Relaxed structures: Ag2CdGeS4

One point defect at a time was put into Ag2CdGeS4: S vacancy; Ag vacancy; Cd vacancy. The perfect cell has 32 atoms. Its lattice was held, and the atoms relaxed.

A neutral S vacancy in Ag2CdGeS4 (I-42m), 32-atom cell, relaxed in r2SCAN:
31
Lattice="5.608 -5.608 0 -5.608 -5.608 0 -5.608 0 -11.7085" pbc="T T T"
Ge -2.819 -8.397 -11.655
Cd -0.02 -5.588 -11.702
Ge -2.889 -2.719 -11.658
Cd -5.705 -5.511 -11.56
S -4.042 -9.713 -10.305
S -1.504 -7.174 -10.305
S -7.365 -6.998 -10.233
S -4.218 -3.851 -10.233
Ag -5.641 -8.304 -8.929
Ag -2.912 -5.575 -8.929
Ag -8.886 -5.933 -8.274
Ag -5.283 -2.33 -8.274
S -6.825 -4.391 -7.359
S -1.159 -4.449 -7.4
S -4.323 -6.893 -7.239
Ge 0.273 -5.881 -6.337
Cd -2.743 -8.473 -5.903
Ge -5.591 -5.625 -5.932
Cd -2.286 -3.322 -5.52
S -1.146 -6.869 -4.75
S 1.261 -4.462 -4.75
S -4.397 -4.313 -4.522
S -1.295 -1.211 -4.522
Ag -2.678 -5.662 -3.064
Ag 0.054 -2.93 -3.064
Ag -0.091 -8.251 -2.899
Ag 2.643 -5.517 -2.899
S -4.091 -7.125 -1.424
S -1.579 -4.029 -1.371
S -1.607 -9.609 -1.279
S 1.471 -7.079 -1.221

A neutral S vacancy in Ag2CdGeS4 (I-42m), 32-atom cell, relaxed in PBEsol:
31
Lattice="5.5789 -5.5789 0 -5.5789 -5.5789 0 -5.5789 0 -11.4594" pbc="T T T"
Ge -2.8 -8.358 -11.404
Ge -2.869 -2.709 -11.42
Cd -5.661 -5.497 -11.3
S -4.045 -9.677 -10.053
S -1.48 -7.113 -10.053
S -7.319 -6.954 -9.977
S -4.203 -3.839 -9.977
Ag -5.623 -8.271 -8.727
Ag -2.887 -5.535 -8.727
Ag -8.849 -5.873 -8.133
Ag -5.285 -2.308 -8.133
S -1.17 -4.409 -7.251
S -6.807 -4.35 -7.235
S -4.291 -6.867 -7.118
Ge 0.283 -5.862 -6.242
Cd -2.73 -8.427 -5.765
Ge -5.564 -5.593 -5.803
Cd -2.221 -3.358 -5.305
S -1.144 -6.833 -4.623
S 1.254 -4.435 -4.623
S -4.382 -4.269 -4.378
S -1.31 -1.197 -4.378
Ag -2.666 -5.595 -3.025
Ag 0.016 -2.913 -3.025
Ag -0.09 -8.219 -2.837
Ag 2.64 -5.489 -2.837
S -4.069 -7.089 -1.459
S -1.546 -4.032 -1.366
S -1.581 -9.577 -1.295
S 1.455 -7.034 -1.232
Cd -5.584 -5.574 -0.021

A neutral Ag vacancy in Ag2CdGeS4 (I-42m), 32-atom cell, relaxed in r2SCAN:
{"group": "I-4", "cell": {"a": 7.931, "c": 23.417}, "sites": [["Ag", "2a", 0, 0, 0], ["Ag", "2b", 0, 0, 0.5], ["Ag", "2c", 0, 0.5, 0.25], ["Ag", "4e", 0, 0, 0.2451], ["Ag", "4f", 0, 0.5, 0.0007], ["Cd", "8g", 0.2379, 0.7442, 0.8715], ["Ge", "8g", 0.2474, 0.7518, 0.1265], ["S", "8g", 0.0202, 0.7508, 0.0688], ["S", "8g", 0.0215, 0.2474, 0.317], ["S", "8g", 0.0281, 0.7501, 0.5673], ["S", "8g", 0.0336, 0.2663, 0.8136]]}

A neutral Ag vacancy in Ag2CdGeS4 (I-42m), 32-atom cell, relaxed in PBEsol:
{"group": "I-4", "cell": {"a": 7.89, "c": 22.919}, "sites": [["Ag", "2a", 0, 0, 0], ["Ag", "2b", 0, 0, 0.5], ["Ag", "2c", 0, 0.5, 0.25], ["Ag", "4e", 0, 0, 0.2444], ["Ag", "4f", 0, 0.5, 0.0005], ["Cd", "8g", 0.2376, 0.7451, 0.8712], ["Ge", "8g", 0.2475, 0.7521, 0.1267], ["S", "8g", 0.0181, 0.7506, 0.0674], ["S", "8g", 0.0194, 0.2467, 0.3153], ["S", "8g", 0.0253, 0.7502, 0.566], ["S", "8g", 0.0316, 0.268, 0.8117]]}

A neutral Cd vacancy in Ag2CdGeS4 (I-42m), 32-atom cell, relaxed in r2SCAN:
{"group": "I-4m2", "cell": {"a": 7.931, "c": 23.417}, "sites": [["Ag", "16j", 0.2273, 0.2531, 0.1195], ["Cd", "2b", 0, 0, 0.5], ["Cd", "2c", 0, 0.5, 0.25], ["Cd", "2d", 0, 0.5, 0.75], ["Ge", "4e", 0, 0, 0.2504], ["Ge", "4f", 0, 0.5, 0.0002], ["S", "8i", 0, 0.2237, 0.8086], ["S", "8i", 0, 0.2251, 0.3091], ["S", "8i", 0, 0.2596, 0.0479], ["S", "8i", 0, 0.2738, 0.5605]]}

A neutral Cd vacancy in Ag2CdGeS4 (I-42m), 32-atom cell, relaxed in PBEsol:
{"group": "I-4m2", "cell": {"a": 7.89, "c": 22.919}, "sites": [["Ag", "16j", 0.2287, 0.2525, 0.1197], ["Cd", "2b", 0, 0, 0.5], ["Cd", "2c", 0, 0.5, 0.25], ["Cd", "2d", 0, 0.5, 0.75], ["Ge", "4e", 0, 0, 0.2506], ["Ge", "4f", 0, 0.5, 0.0008], ["S", "8i", 0, 0.2258, 0.81], ["S", "8i", 0, 0.2278, 0.3109], ["S", "8i", 0, 0.2554, 0.0487], ["S", "8i", 0, 0.272, 0.5617]]}
